Crystal record: PbVGe2O7 (Ama2)

The starting structure is that of SrVSi2O7 (Ama2), with Sr replaced by Pb, and Si replaced by Ge.

Method
VASP relaxed the atoms and the lattice in PBE+U, with PBE PAW potentials (O, V_pv, Ge_d, Pb_d), a 520 eV cutoff, Gaussian smearing of 0.05 eV, U = 3.25 eV on V d and 3×5×5 k-points along the computed cell's own vectors. r2SCAN was run once at that geometry, with no U, from the same starting spins. The spins are collinear and spin–orbit coupling is left out, so no moment has an orbital part. An atom's moment is the part within a sphere round it, so the atoms' moments needn't add up to the cell's. In a test, such moments on V to Ni lay typically 0.2 to 0.4 μB from measured ordered moments. In a test, a search of spin orders like the one below ended with antiparallel spins for three in four known antiferromagnets, and with parallel ones for seven in eight ferromagnets.

Computing times, on virtual CPUs of a shared server
Method | k-points | Work | Runs | Total CPU time
PBE+U (VASP) | 3×5×5 | 1 cell of 22 atoms, relaxed | 3 | 99 min
r2SCAN (VASP) | 3×5×5 | 1 cell of 22 atoms, fixed geometry | 1 | 74 min
A total includes any relaxation, mostly from another method's geometry, and further runs for band edges, spin states, other properties or references, whose cells and meshes can differ.

The relaxed crystal lies within 0.1 Å of the higher symmetry Cmcm. In a test of crystals so near a higher symmetry, about one in twenty had stopped over 1 meV per atom short of its minimum. The PBE+U formation energy is against the pure elements, each relaxed by the same method but with no U on V. It includes the fitted corrections of Wang et al. (2021) that the Materials Project uses: −0.687 eV for each O and −1.700 eV for each V. In a test on known compounds, such values lay typically 0.05 eV per atom from measured enthalpies, and over 0.18 in one case of ten. It doesn't show whether the crystal is stable against other compounds.

Results
Property | Method and value
Net spin moment of the 22-atom cell | PBE+U gives 2.00 μB, r2SCAN gives 2.00 μB
Formation energy | PBE+U gives −2.072 eV/atom
Volume | PBE+U gives 14.67 Å³ per atom

In PBE+U the state given has parallel spins, and a gap at the computed k-points. Its spins started with sizes of 3 μB on V. The crystal was first relaxed from a start with parallel spins, and one other pattern of signs was then tried at that geometry. The first state is the one given. The other had antiparallel spins that cancel, and lay within 1 meV per atom of V of it, above or below. So small a difference leaves the true order open. The relaxation kept the symmetry of the atoms and their starting spins. Any distortions of under 0.02 Å were then averaged out.

Structure
The crystal is orthorhombic, Ama2 (No. 40), with a = 7.437 Å, b = 15.725 Å, c = 5.519 Å. These and the sites are of the conventional cell, and the computed one has 22 atoms.

Element | Site | Position | Spin moment in PBE+U (μB) | Spin moment in r2SCAN (μB)
O | 8c | 0.0685, 0.3407, 0.2705 | 0.00 | 0.00
O | 8c | 0.5683, 0.1590, 0.2543 | 0.00 | 0.00
O | 4b | 1/4, 0.1466, 0.5119 | 0.00 | 0.00
O | 4b | 3/4, 0.0112, 0.0126 | −0.12 | −0.14
O | 4a | 0, 0, 0.5143 | 0.00 | 0.00
V | 4b | 3/4, 0.1150, 0.0125 | 1.07 | 1.05
Ge | 8c | 0.0222, 0.1095, 0.5126 | 0.00 | 0.00
Pb | 4b | 1/4, 0.2214, 0.0139 | 0.01 | 0.01